Relaxed structures: CaPd2As2

Films of CaPd2As2 with (100) faces were cut to different thicknesses. Each has the bulk's composition, and bare surfaces. Indices refer to the conventional cell of the ordered crystal (I4/mmm). The in-plane lattice was held at the bulk's, and all atoms relaxed.

The (100) surface of CaPd2As2 (I4/mmm), 4.4 Å film, relaxed in PBE (VASP):
10
Lattice="10.2414 0 0 0 4.3592 0 0 0 15.1795" pbc="T T F"
As 1.372 2.18 6.279
As 8.869 2.18 6.279
Pd 2.43 0 6.75
Pd 7.812 0 6.75
Ca 5.121 2.18 6.91
Ca 0 0 8.27
Pd 2.691 2.18 8.43
Pd 7.55 2.18 8.43
As 3.748 0 8.9
As 6.493 0 8.9

The (100) surface of CaPd2As2 (I4/mmm), 6.5 Å film, relaxed in PBE (VASP):
15
Lattice="10.2414 0 0 0 4.3592 0 0 0 17.3589" pbc="T T F"
As 1.237 2.18 6.286
As 9.004 2.18 6.286
Pd 2.305 0 6.719
Pd 7.936 0 6.719
Ca 5.121 2.18 6.822
Ca 0 0 8.679
As 3.799 0 8.679
As 6.443 0 8.679
Pd 2.465 2.18 8.679
Pd 7.777 2.18 8.679
Ca 5.121 2.18 10.537
Pd 2.305 0 10.64
Pd 7.936 0 10.64
As 1.237 2.18 11.073
As 9.004 2.18 11.073

The (100) surface of CaPd2As2 (I4/mmm), 8.7 Å film, relaxed in PBE (VASP):
20
Lattice="10.2414 0 0 0 4.3592 0 0 0 19.5384" pbc="T T F"
As 1.265 2.18 6.247
As 8.976 2.18 6.247
Pd 2.312 0 6.712
Pd 7.93 0 6.712
Ca 5.121 2.18 6.861
Pd 2.535 2.18 8.503
Pd 7.707 2.18 8.503
Ca 0 0 8.662
As 3.809 0 8.73
As 6.432 0 8.73
As 1.311 2.18 10.808
As 8.93 2.18 10.808
Ca 5.121 2.18 10.876
Pd 2.586 0 11.035
Pd 7.655 0 11.035
Ca 0 0 12.677
Pd 2.809 2.18 12.826
Pd 7.432 2.18 12.826
As 3.856 0 13.291
As 6.386 0 13.291
